Relaxed structures: K4Ru2OCl10

The amount of Ca in K4Ru2OCl10 was varied, by putting it in place of one K atom (12-fold site) in cells of 34 and 17 atoms. In each cell the atoms and the lattice relaxed.

K4Ru2OCl10 (I4/mmm), relaxed in PBEsol:
{"group": "I4/mmm", "cell": {"a": 7.107, "c": 16.88}, "sites": [["Cl", "4e", 0, 0, 0.2421], ["Cl", "16m", 0.2347, 0.2347, 0.1138], ["K", "4c", 0, 0.5, 0], ["K", "4d", 0, 0.5, 0.25], ["O", "2a", 0, 0, 0], ["Ru", "4e", 0, 0, 0.1055]]}

Ca substituting for K (12-fold site) in K4Ru2OCl10 (I4/mmm), 12.5% Ca, spin-polarized, relaxed in PBEsol (doubtful: the result may have an error that comes from the set-up or the analysis):
34
Lattice="-3.5576 3.5432 8.3893 3.5832 -3.6557 8.4475 6.9428 7.0011 -0.0368" pbc="T T T"
Ru 0.032 0.044 1.817
Cl 1.702 1.726 1.932
Cl 5.274 5.436 1.955
Cl 0.195 -0.01 4.171
Cl 3.287 3.246 4.224
Ca 0.518 2.722 4.301
Cl 1.578 4.93 6.241
Cl -1.765 2.058 6.273
Cl 4.956 5.133 6.304
Cl 5.115 1.835 6.459
Cl 1.743 1.681 6.554
Ru 3.374 3.418 6.558
Cl 8.812 5.025 6.592
K 3.425 7.008 8.307
K 6.983 3.362 8.417
K -0.082 3.541 8.431
O 3.425 3.466 8.358
O 3.607 -3.593 8.461
K 3.519 -0.07 8.461
Ru 3.455 3.476 10.155
Cl 5.168 5.12 10.213
Cl 1.829 5.187 10.245
Cl 5.014 8.858 10.221
Cl 1.772 1.835 10.294
Cl 5.074 1.759 10.391
Cl 2.087 -1.839 10.651
Cl 3.46 3.565 12.464
K 0.179 3.291 12.62
K 6.841 3.469 12.573
K 3.531 6.911 12.563
Cl -0.07 0.037 12.739
Cl 5.382 5.228 14.911
Ru 0.049 -0.026 15.044
Cl 1.655 1.69 14.952

Ca substituting for K (12-fold site) in K4Ru2OCl10 (I4/mmm), 12.5% Ca, spin-polarized, relaxed in r2SCAN (doubtful: the result may have an error that comes from the set-up or the analysis):
34
Lattice="-3.5458 3.5584 8.4857 3.6017 -3.6888 8.5648 7.0382 7.1365 -0.0314" pbc="T T T"
Ru 0.046 -0.004 1.855
Cl 5.373 5.483 1.926
Cl 1.703 1.739 2.003
Cl 0.183 -0.123 4.252
Ca 0.343 2.573 4.332
Cl 3.166 3.488 4.327
Cl -1.759 2.02 6.357
Cl 5.085 5.2 6.416
Cl 5.106 1.885 6.459
Cl 1.74 5.218 6.588
Cl 1.739 1.832 6.67
Ru 3.43 3.551 6.661
Cl 8.932 5.168 6.682
K 3.498 7.178 8.431
K 7.128 3.423 8.493
K -0.096 3.643 8.542
O 3.519 3.551 8.473
O 3.639 -3.627 8.565
K 3.568 -0.111 8.563
Ru 3.546 3.536 10.292
Cl 5.256 5.2 10.337
Cl -1.859 1.846 10.36
Cl 5.198 1.824 10.392
Cl 1.862 1.875 10.392
Cl 1.897 5.243 10.436
Cl 2.062 -1.929 10.794
Cl 3.594 3.551 12.606
K 6.958 3.467 12.745
K 3.697 7.061 12.699
K 0.181 3.258 12.765
Cl -0.012 0.027 12.869
Cl 1.726 1.681 15.131
Cl 5.477 5.347 15.071
Ru 0.076 -0.039 15.216

Ca substituting for K (12-fold site) in K4Ru2OCl10 (I4/mmm), 25% Ca, spin-polarized, relaxed in PBEsol (doubtful: the result may have an error that comes from the set-up or the analysis):
17
Lattice="0.1697 7.1867 -0.2082 6.9403 0.1697 0.0292 -3.5896 -3.4319 -8.3626" pbc="T T T"
K -3.326 0.131 -8.389
K -0.044 -3.256 -8.237
Cl -1.693 2.182 -6.714
Cl 1.95 2.206 -6.668
Ru 3.527 3.955 -6.736
Cl 1.674 -1.567 -6.352
Cl -2.059 -1.625 -6.159
Cl 3.446 3.82 -4.375
K -0.055 3.482 -4.324
Cl 0.184 0.212 -4.183
Ca 2.865 -0.66 -4.007
Cl 5.266 6.053 -2.367
Cl 1.657 5.465 -2.108
Cl 1.911 1.551 -1.978
Cl 5.47 2.142 -1.906
Ru 0.01 0.152 -1.843
O 6.924 0.3 0.015
